Relaxed structures: Ti2MnIn

Hydrostatic pressure was applied to Ti2MnIn. The atoms and the lattice relaxed at each pressure.

Ti2MnIn (P4/mmm), relaxed in PBEsol (ABINIT):
{"group": "P4/mmm", "cell": {"a": 3.02, "c": 6.863}, "sites": [["In", "1d", 0.5, 0.5, 0.5], ["Mn", "1c", 0.5, 0.5, 0], ["Ti", "2g", 0, 0, 0.2014]]}

Ti2MnIn (P4/mmm), relaxed in LDA (GPAW):
{"group": "P4/mmm", "cell": {"a": 2.986, "c": 6.754}, "sites": [["In", "1d", 0.5, 0.5, 0.5], ["Mn", "1c", 0.5, 0.5, 0], ["Ti", "2g", 0, 0, 0.2023]]}

Ti2MnIn (P4/mmm), relaxed in MS2 (VASP):
{"group": "P4/mmm", "cell": {"a": 3.076, "c": 6.634}, "sites": [["In", "1d", 0.5, 0.5, 0.5], ["Mn", "1c", 0.5, 0.5, 0], ["Ti", "2g", 0, 0, 0.2078]]}

Ti2MnIn (P4/mmm), relaxed in MS-B86bl (VASP):
{"group": "P4/mmm", "cell": {"a": 3.086, "c": 6.69}, "sites": [["In", "1d", 0.5, 0.5, 0.5], ["Mn", "1c", 0.5, 0.5, 0], ["Ti", "2g", 0, 0, 0.2071]]}

Ti2MnIn (P4/mmm), at 2 GPa, relaxed in r2SCAN (VASP):
{"group": "P4/mmm", "cell": {"a": 3.072, "c": 6.666}, "sites": [["In", "1d", 0.5, 0.5, 0.5], ["Mn", "1c", 0.5, 0.5, 0], ["Ti", "2g", 0, 0, 0.2063]]}

Ti2MnIn (P4/mmm), at 2 GPa, relaxed in PBEsol (ABINIT):
{"group": "P4/mmm", "cell": {"a": 3.02, "c": 6.747}, "sites": [["In", "1d", 0.5, 0.5, 0.5], ["Mn", "1c", 0.5, 0.5, 0], ["Ti", "2g", 0, 0, 0.2037]]}

Ti2MnIn (P4/mmm), at 2 GPa, relaxed in LDA (GPAW):
{"group": "P4/mmm", "cell": {"a": 2.982, "c": 6.684}, "sites": [["In", "1d", 0.5, 0.5, 0.5], ["Mn", "1c", 0.5, 0.5, 0], ["Ti", "2g", 0, 0, 0.2036]]}

Ti2MnIn (P4/mmm), at 2 GPa, relaxed in MS2 (VASP):
{"group": "P4/mmm", "cell": {"a": 3.061, "c": 6.614}, "sites": [["In", "1d", 0.5, 0.5, 0.5], ["Mn", "1c", 0.5, 0.5, 0], ["Ti", "2g", 0, 0, 0.2079]]}

Ti2MnIn (P4/mmm), at 4 GPa, relaxed in r2SCAN (VASP):
{"group": "P4/mmm", "cell": {"a": 3.062, "c": 6.623}, "sites": [["In", "1d", 0.5, 0.5, 0.5], ["Mn", "1c", 0.5, 0.5, 0], ["Ti", "2g", 0, 0, 0.2069]]}

Ti2MnIn (P4/mmm), at 4 GPa, relaxed in PBEsol (ABINIT):
{"group": "P4/mmm", "cell": {"a": 3.012, "c": 6.695}, "sites": [["In", "1d", 0.5, 0.5, 0.5], ["Mn", "1c", 0.5, 0.5, 0], ["Ti", "2g", 0, 0, 0.2045]]}

Ti2MnIn (P4/mmm), at 4 GPa, relaxed in LDA (GPAW):
{"group": "P4/mmm", "cell": {"a": 2.974, "c": 6.633}, "sites": [["In", "1d", 0.5, 0.5, 0.5], ["Mn", "1c", 0.5, 0.5, 0], ["Ti", "2g", 0, 0, 0.2045]]}

Ti2MnIn (P4/mmm), at 4 GPa, relaxed in MS2 (VASP):
{"group": "P4/mmm", "cell": {"a": 3.048, "c": 6.59}, "sites": [["In", "1d", 0.5, 0.5, 0.5], ["Mn", "1c", 0.5, 0.5, 0], ["Ti", "2g", 0, 0, 0.2081]]}

Ti2MnIn (P4/mmm), at 4 GPa, relaxed in MS-B86bl (VASP):
{"group": "P4/mmm", "cell": {"a": 3.053, "c": 6.664}, "sites": [["In", "1d", 0.5, 0.5, 0.5], ["Mn", "1c", 0.5, 0.5, 0], ["Ti", "2g", 0, 0, 0.2071]]}

Ti2MnIn (P4/mmm), at 8 GPa, relaxed in r2SCAN (VASP):
{"group": "P4/mmm", "cell": {"a": 3.042, "c": 6.548}, "sites": [["In", "1d", 0.5, 0.5, 0.5], ["Mn", "1c", 0.5, 0.5, 0], ["Ti", "2g", 0, 0, 0.208]]}

Ti2MnIn (P4/mmm), at 8 GPa, relaxed in PBEsol (ABINIT):
{"group": "P4/mmm", "cell": {"a": 2.996, "c": 6.609}, "sites": [["In", "1d", 0.5, 0.5, 0.5], ["Mn", "1c", 0.5, 0.5, 0], ["Ti", "2g", 0, 0, 0.2059]]}

Ti2MnIn (P4/mmm), at 8 GPa, relaxed in LDA (GPAW):
{"group": "P4/mmm", "cell": {"a": 2.959, "c": 6.551}, "sites": [["In", "1d", 0.5, 0.5, 0.5], ["Mn", "1c", 0.5, 0.5, 0], ["Ti", "2g", 0, 0, 0.2057]]}

Ti2MnIn (P4/mmm), at 8 GPa, relaxed in MS2 (VASP):
{"group": "P4/mmm", "cell": {"a": 3.023, "c": 6.545}, "sites": [["In", "1d", 0.5, 0.5, 0.5], ["Mn", "1c", 0.5, 0.5, 0], ["Ti", "2g", 0, 0, 0.2085]]}

Ti2MnIn (P4/mmm), at 8 GPa, relaxed in MS-B86bl (VASP):
{"group": "P4/mmm", "cell": {"a": 3.031, "c": 6.601}, "sites": [["In", "1d", 0.5, 0.5, 0.5], ["Mn", "1c", 0.5, 0.5, 0], ["Ti", "2g", 0, 0, 0.2078]]}
